Relaxed structures: WMo3N4

One point defect at a time was put into WMo3N4: N vacancy (next to 3 Mo and 3 W); Mo vacancy (site 2 of 2); H interstitial. The perfect cell has 32 atoms. Its lattice was held, and the atoms relaxed.

A neutral N vacancy (next to 3 Mo and 3 W) in WMo3N4 (P-6m2), 32-atom cell, relaxed in PBE (VASP):
{"group": "P3m1", "cell": {"a": 5.726, "c": 11.459}, "sites": [["Mo", "1a", 0, 0, 0.0013], ["Mo", "1a", 0, 0, 0.2505], ["Mo", "1a", 0, 0, 0.752], ["Mo", "3d", 0.0004, 0.5002, 0.2485], ["Mo", "3d", 0.0004, 0.5002, 0.0002], ["Mo", "3d", 0.502, 0.004, 0.7509], ["N", "1b", "1/3", "2/3", 0.6167], ["N", "1c", "2/3", "1/3", 0.1219], ["N", "1c", "2/3", "1/3", 0.8795], ["N", "3d", 0.1667, 0.3334, 0.8792], ["N", "3d", 0.1675, 0.3349, 0.1227], ["N", "3d", 0.3313, 0.1657, 0.6196], ["N", "3d", 0.3348, 0.1674, 0.3801], ["W", "1a", 0, 0, 0.4998], ["W", "3d", 0.0024, 0.5012, 0.4978]]}

A neutral Mo vacancy (site 2 of 2) in WMo3N4 (P-6m2), 32-atom cell, relaxed in PBE (VASP):
{"group": "P3m1", "cell": {"a": 5.726, "c": 11.459}, "sites": [["Mo", "1a", 0, 0, 0.009], ["Mo", "1a", 0, 0, 0.7535], ["Mo", "3d", 0.0006, 0.5003, 0.7523], ["Mo", "3d", 0.0029, 0.5015, 0.2471], ["Mo", "3d", 0.0056, 0.5028, 0.0018], ["N", "1b", "1/3", "2/3", 0.3798], ["N", "1b", "1/3", "2/3", 0.6166], ["N", "1c", "2/3", "1/3", 0.1248], ["N", "1c", "2/3", "1/3", 0.8806], ["N", "3d", 0.1663, 0.3326, 0.8801], ["N", "3d", 0.1677, 0.3354, 0.1219], ["N", "3d", 0.3326, 0.1663, 0.6165], ["N", "3d", 0.3364, 0.1682, 0.3807], ["W", "1a", 0, 0, 0.4926], ["W", "3d", 0.502, 0.0039, 0.4981]]}

A neutral H interstitial in WMo3N4 (P-6m2), 32-atom cell, relaxed in PBE (VASP):
{"group": "P3m1", "cell": {"a": 5.726, "c": 11.459}, "sites": [["H", "1a", 0, 0, 0.2933], ["Mo", "1b", "1/3", "2/3", 0.0015], ["Mo", "1b", "1/3", "2/3", 0.2494], ["Mo", "1b", "1/3", "2/3", 0.7542], ["Mo", "3d", 0.3336, 0.1668, 0.9983], ["Mo", "3d", 0.3344, 0.1672, 0.7525], ["Mo", "3d", 0.345, 0.1725, 0.2457], ["N", "1a", 0, 0, 0.114], ["N", "1a", 0, 0, 0.8772], ["N", "1c", "2/3", "1/3", 0.3816], ["N", "1c", "2/3", "1/3", 0.6186], ["N", "3d", 0.0008, 0.5004, 0.8796], ["N", "3d", 0.1656, 0.3312, 0.6209], ["N", "3d", 0.1718, 0.3435, 0.387], ["N", "3d", 0.5001, 0.0002, 0.1215], ["W", "1b", "1/3", "2/3", 0.5054], ["W", "3d", 0.3335, 0.1668, 0.5009]]}
